Crystal record: ScAg2InS4 (P2/m)

This crystal was derived from ScAg2BiS4 (P2/m) by replacing Bi by In.

How was it computed?
VASP relaxed the cell in r2SCAN, with PBE PAW potentials (S, Sc_sv, Ag, In_d), a 450 eV cutoff, Gaussian smearing of 0.02 eV. A copy was also relaxed with the hybrid HSE06 (VASP).

Computing times, on virtual CPUs of a shared Intel Xeon server
Method | k-points | One run
r2SCAN (VASP) | 4×7×4 | not given
SCAN (GPAW) | 4×7×4 | 6.3 min on 6 CPUs
HSE06 (VASP) | 2×3×2 | not given
PBE0 (VASP) | 2×4×2 | not given
One run is the wall time to compute the 8-atom cell from scratch, at fixed geometry with those k-points, plus any analysis of its bands, orbitals and charges, which differs between methods. Semilocal runs correct the energies, forces and stresses of HSE06 (VASP) for a coarse k-mesh, and a single run's time leaves them out.

An atom moved by 1.2 Å as the cell relaxed, so its bonds may not be those that it was built with. The cell's proportions changed by 85% as it relaxed. The formation energy's elemental references include the S8 molecule. Optical values are for the mean permittivity over polarisations, from direct transitions, broadened by 0.1 eV or more, and lack excitons, local fields and phonons. They have a k-mesh of their own (6×12×6), which can leave them a few per cent off. For HSE06 they come from its own bands, often on a coarser mesh. The onset of absorption is not the band gap. In tests on known crystals, it was typically 23% too low in PBEsol and 8% too low in r2SCAN, but 9% too high with the hybrid HSE06. The HSE06 k-mesh is coarse, which can put its gap about 0.1 eV off.

Where are the atoms?
The crystal is monoclinic (P2/m). Its primitive cell in JSON:
{"lattice_angstrom": [[7.1649, 0.0, 1.9037], [0.0, 3.7751, 0.0], [-0.7939, 0.0, 6.6473]], "species": ["S", "S", "S", "S", "Sc", "Ag", "Ag", "In"], "fractional": [[0.3093, 0.0, 0.8598], [0.6907, 0.0, 0.1402], [0.3104, 0.5, 0.3671], [0.6896, 0.5, 0.6329], [0.5, 0.0, 0.5], [0.0, 0.0, 0.0], [0.0, 0.5, 0.5], [0.5, 0.5, 0.0]]}

What is known of its stability?
At 0 K, PBEsol in the program VASP finds a vibration that is very soft or unstable.

What does the calculation predict?
Property | Method and value
Band gap (eV) | r2SCAN gives 1.33, HSE06 gives 2.01
Formation energy (eV/atom) | r2SCAN gives −0.961, HSE06 gives −0.933
Volume per atom (Å³) | r2SCAN gives 23.19, HSE06 gives 23.79
Onset of strong absorption (10 per μm), in eV | r2SCAN gives 2.71, HSE06 gives 3.48

In r2SCAN the gap is indirect; the valence edge is mainly S p; the conduction edge is mainly In s and Sc d. PBE0 typically makes a semiconductor's gap 0.5 eV too wide. The hybrid PBE0 in the program VASP disagrees on the band gap, giving 2.63 eV. LDA in the program GPAW disagrees on the band gap, giving 0.74 eV. The machine-learned potential PET-MAD-S 1.6+D3(BJ) has no result, as it relaxes the crystal to another structure.